Orthorhombic CrMnFeNi5 from first principles

CrMnFeNi5 was built from CrFe2Ni5 (I4/mmm) by replacing 50% of the Fe by Mn in an ordered pattern.

Our DFT code relaxed the cell in PBEsol, with our DFT code's soft PAW datasets, plane waves to 420 eV, Gaussian smearing of 0.1 eV. A copy was also relaxed with the machine-learned potential PET-OMat-S.

Computing times, on virtual CPUs of a shared AMD EPYC server
Method | k-points | One run
PBEsol (our DFT code) | 10×10×10 | 2.6 min on 1 CPU
TM (VASP) | 10×10×10 | not given
PET-OMat-S | n/a | under 1 s on 1 CPU
PBEsol+DMFT (w2dynamics) | 10×10×10 | not given
One run is the wall time to compute the 8-atom cell from scratch, at fixed geometry with those k-points, plus any analysis of its bands, orbitals and charges, which differs between methods. DMFT's k-points and times are for primitive cells, which can have fewer atoms, and one run covers its bands and all the iterations of its loop.

The formation energy's elemental references include antiferromagnetic fcc Mn. Bulk CrMnFeNi5 was computed with parallel spins. At its relaxed geometry under PBEsol, one antiparallel start ends about 50 meV per magnetic atom higher, and no other order was tried.

The crystal is orthorhombic (Immm). Its primitive cell in POSCAR format:
CrMnFeNi5
1.0
-2.4593 -2.4653 3.572
2.4593 2.4653 3.572
-2.4593 2.4653 -3.572
Cr Mn Fe Ni
1 1 1 5
Direct
0 0 0
0.5 0 0.5
0 0.5 0.5
0.5 0.5 0
0.5 0.5 0.5
0.5 0 0
0 0 0.5
0 0.5 0

At 0 K, PBEsol finds no imaginary vibration at the zone centre. Its PBEsol energy of mixing from CrFe2Ni5 and CrMn2Ni5 in the I4/mmm structure is −6 meV/atom.

Property | Method and value
Formation energy (eV/atom) | PET-OMat-S gives −0.047
Volume per atom (Å³) | PET-OMat-S gives 11.37
Bulk modulus (GPa) | PET-OMat-S gives 178

Local-orbital LDA in the program CP2K has no result, as it didn't converge within the allowed steps. r2SCAN in our DFT code has no result, as it relaxes the crystal to another structure. Dynamical mean-field theory (PBEsol+DMFT in w2dynamics; U = 4.5 eV and J = 0.7 eV on Cr d; U = 6.6 eV and J = 0.82 eV on Fe d; U = 6 eV and J = 0.76 eV on Mn d; U = 8.5 eV and J = 0.93 eV on Ni d) describes the paramagnet at 600 K. Such results depend on U and J. The paramagnet is a bad metal, in which d electrons of Mn and Fe scatter too strongly to form quasiparticles, so it has no mass enhancement. It has unscreened d moments of up to 3.0 μB.